Relaxed structures: LiRhAl2

One point defect at a time was put into strained LiRhAl2: Al-on-Li antisite; Rh vacancy. The perfect cell has 32 atoms. Its lattice was held, and the atoms relaxed.

LiRhAl2 (I4/mmm), under +2% of biaxial strain in the (001) plane, relaxed in PBEsol (Quantum ESPRESSO):
{"group": "I4/mmm", "cell": {"a": 4.315, "c": 5.841}, "sites": [["Al", "4d", 0, 0.5, 0.25], ["Li", "2a", 0, 0, 0], ["Rh", "2b", 0, 0, 0.5]]}

LiRhAl2 (I4/mmm), under +2% of biaxial strain in the (001) plane, relaxed in PBE (VASP):
{"group": "I4/mmm", "cell": {"a": 4.315, "c": 5.955}, "sites": [["Al", "4d", 0, 0.5, 0.25], ["Li", "2a", 0, 0, 0], ["Rh", "2b", 0, 0, 0.5]]}

A neutral Al-on-Li antisite in LiRhAl2 (I4/mmm), under +2% of biaxial strain in the (001) plane, 32-atom cell, relaxed in PBEsol (Quantum ESPRESSO):
{"group": "I4/mmm", "cell": {"a": 8.63, "c": 11.681}, "sites": [["Al", "2a", 0, 0, 0], ["Al", "16n", 0, 0.2472, 0.3751], ["Al", "16n", 0, 0.2582, 0.127], ["Li", "2b", 0, 0, 0.5], ["Li", "4c", 0, 0.5, 0], ["Li", "8f", 0.25, 0.25, 0.25], ["Rh", "4d", 0, 0.5, 0.25], ["Rh", "4e", 0, 0, 0.2409], ["Rh", "8h", 0.2487, 0.2487, 0]]}

A neutral Al-on-Li antisite in LiRhAl2 (I4/mmm), under +2% of biaxial strain in the (001) plane, 32-atom cell, relaxed in PBE (VASP):
{"group": "I4/mmm", "cell": {"a": 8.63, "c": 11.91}, "sites": [["Al", "2a", 0, 0, 0], ["Al", "16n", 0, 0.2475, 0.3754], ["Al", "16n", 0, 0.2575, 0.1274], ["Li", "2b", 0, 0, 0.5], ["Li", "4c", 0, 0.5, 0], ["Li", "8f", 0.25, 0.25, 0.25], ["Rh", "4d", 0, 0.5, 0.25], ["Rh", "4e", 0, 0, 0.243], ["Rh", "8h", 0.2478, 0.2478, 0]]}

A neutral Rh vacancy in LiRhAl2 (I4/mmm), under +2% of biaxial strain in the (001) plane, 32-atom cell, relaxed in PBEsol (Quantum ESPRESSO):
{"group": "I4/mmm", "cell": {"a": 8.63, "c": 11.681}, "sites": [["Al", "16n", 0, 0.2507, 0.3746], ["Al", "16n", 0, 0.2564, 0.1271], ["Li", "4d", 0, 0.5, 0.25], ["Li", "4e", 0, 0, 0.2518], ["Li", "8h", 0.2474, 0.2474, 0.5], ["Rh", "2b", 0, 0, 0.5], ["Rh", "4c", 0, 0.5, 0], ["Rh", "8f", 0.25, 0.25, 0.25]]}

A neutral Rh vacancy in LiRhAl2 (I4/mmm), under +2% of biaxial strain in the (001) plane, 32-atom cell, relaxed in PBE (VASP):
{"group": "I4/mmm", "cell": {"a": 8.63, "c": 11.91}, "sites": [["Al", "16n", 0, 0.2508, 0.3746], ["Al", "16n", 0, 0.2554, 0.1271], ["Li", "4d", 0, 0.5, 0.25], ["Li", "4e", 0, 0, 0.2521], ["Li", "8h", 0.2476, 0.2476, 0.5], ["Rh", "2b", 0, 0, 0.5], ["Rh", "4c", 0, 0.5, 0], ["Rh", "8f", 0.25, 0.25, 0.25]]}
